Relaxed structures: MnPb4

Biaxial strain was applied to MnPb4 in the (001) plane. Positive strain is tensile. The atoms and the rest of the lattice relaxed, so that the only stress is the imposed one.

MnPb4 (Fmmm), spin-polarized, not the ground state, relaxed in r2SCAN (VASP):
{"group": "Fmmm", "cell": {"a": 6.709, "b": 6.728, "c": 13.156}, "sites": [["Mn", "4a", 0, 0, 0], ["Pb", "16j", 0.25, 0.25, 0.1302]]}

MnPb4 (Fmmm), -2% biaxial strain in the (001) plane, spin-polarized, not the ground state, relaxed in r2SCAN (VASP):
{"group": "Fmmm", "cell": {"a": 6.576, "b": 6.593, "c": 13.326}, "sites": [["Mn", "4a", 0, 0, 0], ["Pb", "16j", 0.25, 0.25, 0.132]]}

MnPb4 (Fmmm), -2% biaxial strain in the (001) plane, spin-polarized, not the ground state, relaxed in PBEsol (Quantum ESPRESSO):
{"group": "Fmmm", "cell": {"a": 6.445, "b": 6.477, "c": 12.974}, "sites": [["Mn", "4a", 0, 0, 0], ["Pb", "16j", 0.25, 0.25, 0.1295]]}

MnPb4 (Fmmm), -1% biaxial strain in the (001) plane, spin-polarized, not the ground state, relaxed in r2SCAN (VASP):
{"group": "Fmmm", "cell": {"a": 6.643, "b": 6.66, "c": 13.215}, "sites": [["Mn", "4a", 0, 0, 0], ["Pb", "16j", 0.25, 0.25, 0.131]]}

MnPb4 (Fmmm), -1% biaxial strain in the (001) plane, spin-polarized, not the ground state, relaxed in PBEsol (Quantum ESPRESSO):
{"group": "Fmmm", "cell": {"a": 6.511, "b": 6.543, "c": 12.914}, "sites": [["Mn", "4a", 0, 0, 0], ["Pb", "16j", 0.25, 0.25, 0.129]]}

MnPb4 (Fmmm), +1% biaxial strain in the (001) plane, spin-polarized, not the ground state, relaxed in r2SCAN (VASP):
{"group": "Fmmm", "cell": {"a": 6.777, "b": 6.795, "c": 13.117}, "sites": [["Mn", "4a", 0, 0, 0], ["Pb", "16j", 0.25, 0.25, 0.1298]]}

MnPb4 (Fmmm), +1% biaxial strain in the (001) plane, spin-polarized, not the ground state, relaxed in PBEsol (Quantum ESPRESSO):
{"group": "Fmmm", "cell": {"a": 6.642, "b": 6.675, "c": 12.85}, "sites": [["Mn", "4a", 0, 0, 0], ["Pb", "16j", 0.25, 0.25, 0.1283]]}

MnPb4 (Fmmm), +2% biaxial strain in the (001) plane, spin-polarized, not the ground state, relaxed in r2SCAN (VASP):
{"group": "Fmmm", "cell": {"a": 6.844, "b": 6.862, "c": 13.085}, "sites": [["Mn", "4a", 0, 0, 0], ["Pb", "16j", 0.25, 0.25, 0.1295]]}

MnPb4 (Fmmm), +2% biaxial strain in the (001) plane, spin-polarized, not the ground state, relaxed in PBEsol (Quantum ESPRESSO):
{"group": "Fmmm", "cell": {"a": 6.708, "b": 6.741, "c": 12.825}, "sites": [["Mn", "4a", 0, 0, 0], ["Pb", "16j", 0.25, 0.25, 0.128]]}

MnPb4 (Fmmm), +2% biaxial strain in the (001) plane, other dimensions held, spin-polarized, not the ground state, relaxed in r2SCAN (VASP):
{"group": "Fmmm", "cell": {"a": 6.844, "b": 6.862, "c": 13.155}, "sites": [["Mn", "4a", 0, 0, 0], ["Pb", "16j", 0.25, 0.25, 0.1295]]}

MnPb4 (Fmmm), +2% biaxial strain in the (001) plane, other dimensions held, spin-polarized, not the ground state, relaxed in PBEsol (Quantum ESPRESSO):
{"group": "Fmmm", "cell": {"a": 6.708, "b": 6.741, "c": 12.876}, "sites": [["Mn", "4a", 0, 0, 0], ["Pb", "16j", 0.25, 0.25, 0.128]]}
